La2Au2Zn4InGa (C222)

This crystal was modelled from LaAuZn2In (I-4m2) by replacing 50% of the In by Ga in an ordered pattern.

The geometry is from PBEsol (420 eV cutoff) under symmetry constraints. Values from the hybrid HSE06, the machine-learned potential SevenNet-0 and r2SCAN follow a separate relaxation.

Computing times, on virtual CPUs of a shared AMD EPYC server
Method | k-points | One run
PBEsol | 8×7×8 | 2.2 min on 1 CPU
r2SCAN | 8×7×8 | 2.5 min on 1 CPU
HSE06 | 8×7×8 | 3.2 min on 16 CPUs
SevenNet-0 | n/a | under 1 s on 1 CPU
One run is the wall time to compute the 10-atom cell from scratch, at fixed geometry with those k-points, plus any analysis of its bands, orbitals and charges, which differs between methods.

HSE06 tends to make a metal's bands too wide and its moments too large, so a GGA is often nearer to measurement. The density of states is a broadened average over interpolated bands, and can be 20% or more from the value at the Fermi level itself.

Method | Formation energy (eV/atom) | Volume per atom (Å³) | Bulk modulus (GPa) | Density of states within 0.4 eV of E_F (states/eV per atom)
PBEsol | −0.479 | 20.16 | n/a | 0.62
HSE06 | −0.516 | 21.11 | n/a | 0.52
SevenNet-0 | −0.536 | 21.00 | 78 | n/a
r2SCAN | −0.536 | 20.76 | n/a | 0.59

It has no band gap in PBEsol. It has none in HSE06 either.

At 0 K, PBEsol finds a vibration that is very soft or unstable.

The crystal is orthorhombic (C222). Its primitive cell in POSCAR format:
La2Au2Zn4InGa
1.0
4.3327 4.3327 0
4.3461 -4.3461 0
-2.1664 -2.1664 -5.3525
Zn Ga In La Au
4 1 1 2 2
Direct
0.1022 0.5096 0.226
0.6238 0.9904 0.226
0.3762 0.9904 0.774
0.8978 0.5096 0.774
0 0.75 0.5
0.5 0.25 0.5
0 0.999 0
0.5 0.501 0
0.5 0.75 0.5
0 0.25 0.5